Magnetic moments of Er4NiAs (P4/mcc)

The starting structure is that of Zr4CoP (P4/mcc), with Zr replaced by Er, Co replaced by Ni, and P replaced by As.

VASP relaxed the atoms and the lattice in PBE, with PBE PAW potentials (Ni_pv, As, Er_3), a 520 eV cutoff, Gaussian smearing of 0.1 eV and 4×4×5 k-points along the computed cell's own vectors. The spins are collinear and spin–orbit coupling is left out, so no moment has an orbital part. An atom's moment is the part within a sphere round it, so the atoms' moments needn't add up to the cell's.

Computing times, on virtual CPUs of a shared server
Method | k-points | Work | Runs | Total CPU time
PBE (VASP) | 4×4×5 | 1 cell of 12 atoms, relaxed | 7 | 11 h
A total includes any relaxation, mostly from another method's geometry, and further runs for band edges, spin states, other properties or references, whose cells and meshes can differ.

The 4f electrons of Er are frozen in the core, as in Er³⁺, so no computed moment includes theirs. By Hund's rules the free ion has 9 μB, from spin and orbit together, and a crystal's field can lower that. The PBE formation energy is against the pure elements, each relaxed by the same method, and has no fitted corrections. In a test on known compounds, such values lay typically 0.05 eV per atom from measured enthalpies, and over 0.18 in one case of ten. It doesn't show whether the crystal is stable against other compounds.

Net spin moment of the 12-atom cell, without the 4f electrons of Er: PBE gives 0.00 μB
Formation energy: PBE gives −0.558 eV/atom
Volume: PBE gives 23.97 Å³ per atom

In PBE the state given has no atom with a moment of 0.1 μB or more, and no gap or one of under 0.1 eV. Its spins started with sizes of 1.5 μB on Ni. The crystal was first relaxed from a start with parallel spins, and two other patterns of signs were then tried at that geometry. Both ended with much the same moments as the first. An order that wasn't tried may lie lower. The relaxation kept the symmetry of the atoms and their starting spins. Any distortions of under 0.02 Å were then averaged out.

The crystal is tetragonal, P4/mcc (No. 124), with a = 6.843 Å, c = 6.142 Å. These and the sites are of the conventional cell, and the computed one has 12 atoms.

Element | Site | Position | Spin moment in PBE, without the 4f electrons of Er (μB)
Ni | 2a | 0, 0, 1/4 | 0.00
As | 2c | 1/2, 1/2, 1/4 | 0.00
Er | 8m | 0.1661, 0.3159, 0 | 0.00